Relaxed structures: Ca6AgAuIn4

In Ca6AgAuIn4, every In atom was replaced by Al, Ga or Sn. Each began in the structure of Ca6AgAuIn4, and the atoms and the lattice relaxed within its symmetry.

Ca6AgAuIn4 (I4/mmm), relaxed in PBEsol:
{"group": "I4/mmm", "cell": {"a": 5.27, "c": 22.446}, "sites": [["Ag", "2a", 0, 0, 0], ["Au", "2b", 0, 0, 0.5], ["Ca", "4d", 0, 0.5, 0.25], ["Ca", "8g", 0, 0.5, 0.0772], ["In", "4e", 0, 0, 0.1648], ["In", "4e", 0, 0, 0.3343]]}

Ca6AgAuIn4 (I4/mmm), relaxed in HSEsol:
{"group": "I4/mmm", "cell": {"a": 5.306, "c": 22.534}, "sites": [["Ag", "2a", 0, 0, 0], ["Au", "2b", 0, 0, 0.5], ["Ca", "4d", 0, 0.5, 0.25], ["Ca", "8g", 0, 0.5, 0.078], ["In", "4e", 0, 0, 0.1653], ["In", "4e", 0, 0, 0.3339]]}

Ca6AgAuAl4 (I4/mmm), unstable to distortion according to a learned potential, relaxed in r2SCAN:
{"group": "I4/mmm", "cell": {"a": 5.212, "c": 22.179}, "sites": [["Ag", "2a", 0, 0, 0], ["Al", "4e", 0, 0, 0.1671], ["Al", "4e", 0, 0, 0.332], ["Au", "2b", 0, 0, 0.5], ["Ca", "4d", 0, 0.5, 0.25], ["Ca", "8g", 0, 0.5, 0.0804]]}

Ca6AgAuAl4 (I4/mmm), unstable to distortion according to a learned potential, relaxed in HSEsol:
{"group": "I4/mmm", "cell": {"a": 5.189, "c": 22.01}, "sites": [["Ag", "2a", 0, 0, 0], ["Al", "4e", 0, 0, 0.1677], ["Al", "4e", 0, 0, 0.3316], ["Au", "2b", 0, 0, 0.5], ["Ca", "4d", 0, 0.5, 0.25], ["Ca", "8g", 0, 0.5, 0.0808]]}

Ca6AgAuGa4 (I4/mmm), relaxed in r2SCAN:
{"group": "I4/mmm", "cell": {"a": 5.158, "c": 21.889}, "sites": [["Ag", "2a", 0, 0, 0], ["Au", "2b", 0, 0, 0.5], ["Ca", "4d", 0, 0.5, 0.25], ["Ca", "8g", 0, 0.5, 0.0833], ["Ga", "4e", 0, 0, 0.168], ["Ga", "4e", 0, 0, 0.3309]]}

Ca6AgAuGa4 (I4/mmm), relaxed in HSEsol:
{"group": "I4/mmm", "cell": {"a": 5.141, "c": 21.782}, "sites": [["Ag", "2a", 0, 0, 0], ["Au", "2b", 0, 0, 0.5], ["Ca", "4d", 0, 0.5, 0.25], ["Ca", "8g", 0, 0.5, 0.0832], ["Ga", "4e", 0, 0, 0.1685], ["Ga", "4e", 0, 0, 0.3306]]}

Ca6AgAuSn4 (I4/mmm), relaxed in r2SCAN:
{"group": "I4/mmm", "cell": {"a": 5.04, "c": 25.173}, "sites": [["Ag", "2a", 0, 0, 0], ["Au", "2b", 0, 0, 0.5], ["Ca", "4d", 0, 0.5, 0.25], ["Ca", "8g", 0, 0.5, 0.0738], ["Sn", "4e", 0, 0, 0.1606], ["Sn", "4e", 0, 0, 0.3388]]}

Ca6AgAuSn4 (I4/mmm), relaxed in HSE06:
{"group": "I4/mmm", "cell": {"a": 5.066, "c": 25.345}, "sites": [["Ag", "2a", 0, 0, 0], ["Au", "2b", 0, 0, 0.5], ["Ca", "4d", 0, 0.5, 0.25], ["Ca", "8g", 0, 0.5, 0.0746], ["Sn", "4e", 0, 0, 0.1608], ["Sn", "4e", 0, 0, 0.3387]]}

Ca6AgAuSn4 (I4/mmm), relaxed in HSEsol:
{"group": "I4/mmm", "cell": {"a": 4.989, "c": 25.137}, "sites": [["Ag", "2a", 0, 0, 0], ["Au", "2b", 0, 0, 0.5], ["Ca", "4d", 0, 0.5, 0.25], ["Ca", "8g", 0, 0.5, 0.0741], ["Sn", "4e", 0, 0, 0.1607], ["Sn", "4e", 0, 0, 0.3388]]}

Ca6AgAuAl4 (I4/mmm), held on the lattice of Ca6AgAuIn4, relaxed in PBEsol:
{"group": "I4/mmm", "cell": {"a": 5.27, "c": 22.446}, "sites": [["Ag", "2a", 0, 0, 0], ["Al", "4e", 0, 0, 0.1672], ["Al", "4e", 0, 0, 0.3321], ["Au", "2b", 0, 0, 0.5], ["Ca", "4d", 0, 0.5, 0.25], ["Ca", "8g", 0, 0.5, 0.0799]]}

Ca6AgAuAl4 (I4/mmm), held on the lattice of Ca6AgAuIn4, relaxed in r2SCAN:
{"group": "I4/mmm", "cell": {"a": 5.33, "c": 22.708}, "sites": [["Ag", "2a", 0, 0, 0], ["Al", "4e", 0, 0, 0.167], ["Al", "4e", 0, 0, 0.332], ["Au", "2b", 0, 0, 0.5], ["Ca", "4d", 0, 0.5, 0.25], ["Ca", "8g", 0, 0.5, 0.0802]]}

Ca6AgAuAl4 (I4/mmm), held on the lattice of Ca6AgAuIn4, relaxed in HSEsol:
{"group": "I4/mmm", "cell": {"a": 5.306, "c": 22.533}, "sites": [["Ag", "2a", 0, 0, 0], ["Al", "4e", 0, 0, 0.1677], ["Al", "4e", 0, 0, 0.3315], ["Au", "2b", 0, 0, 0.5], ["Ca", "4d", 0, 0.5, 0.25], ["Ca", "8g", 0, 0.5, 0.0807]]}
